Relaxed structures: Zr4Al2CN

One point defect at a time was put into Zr4Al2CN: C-on-N antisite; Zr vacancy (next to 3 C); Al interstitial. The perfect cell has 32 atoms. Its lattice was held, and the atoms relaxed.

A neutral C-on-N antisite in Zr4Al2CN (P-3m1), 32-atom cell, relaxed in PBEsol (Quantum ESPRESSO):
{"group": "P-3m1", "cell": {"a": 6.522, "c": 14.341}, "sites": [["Al", "2d", "1/3", "2/3", 0.749], ["Al", "6i", 0.1687, 0.3374, 0.2519], ["C", "1a", 0, 0, 0], ["C", "1b", 0, 0, 0.5], ["C", "3e", 0, 0.5, 0], ["N", "3f", 0, 0.5, 0.5], ["Zr", "2d", "1/3", "2/3", 0.0875], ["Zr", "2d", "1/3", "2/3", 0.4147], ["Zr", "6i", 0.1666, 0.3331, 0.9118], ["Zr", "6i", 0.1673, 0.3347, 0.5869]]}

A neutral Zr vacancy (next to 3 C) in Zr4Al2CN (P-3m1), 32-atom cell, relaxed in PBEsol (Quantum ESPRESSO):
{"group": "P3m1", "cell": {"a": 6.522, "c": 14.341}, "sites": [["Al", "1a", 0, 0, 0.25], ["Al", "1c", "2/3", "1/3", 0.7475], ["Al", "3d", 0.0194, 0.5097, 0.2521], ["Al", "3d", 0.1569, 0.3139, 0.7487], ["C", "1b", "1/3", "2/3", 0.996], ["C", "3d", 0.3501, 0.1751, 0.0051], ["N", "1b", "1/3", "2/3", 0.5002], ["N", "3d", 0.3356, 0.1678, 0.4991], ["Zr", "1a", 0, 0, 0.5834], ["Zr", "1c", "2/3", "1/3", 0.0938], ["Zr", "1c", "2/3", "1/3", 0.4119], ["Zr", "3d", 0.1638, 0.3275, 0.0838], ["Zr", "3d", 0.1669, 0.3338, 0.4139], ["Zr", "3d", 0.5002, 0.0004, 0.5861], ["Zr", "3d", 0.5029, 0.0058, 0.913]]}
